Relaxed structures: BaAl2ZrSe6

In BaAl2ZrSe6, every Ba atom was replaced by Ca or Pb. Each began in the structure of BaAl2ZrSe6, and the atoms and the lattice relaxed within its symmetry.

PbAl2ZrSe6 (I-42m), held on the lattice of BaAl2ZrSe6, relaxed in PBE (GPAW):
{"group": "I-42m", "cell": {"a": 6.788, "c": 10.352}, "sites": [["Al", "4d", 0, 0.5, 0.25], ["Pb", "2b", 0, 0, 0.5], ["Se", "4c", 0, 0.5, 0], ["Se", "8i", 0.1709, 0.1709, 0.7833], ["Zr", "2a", 0, 0, 0]]}
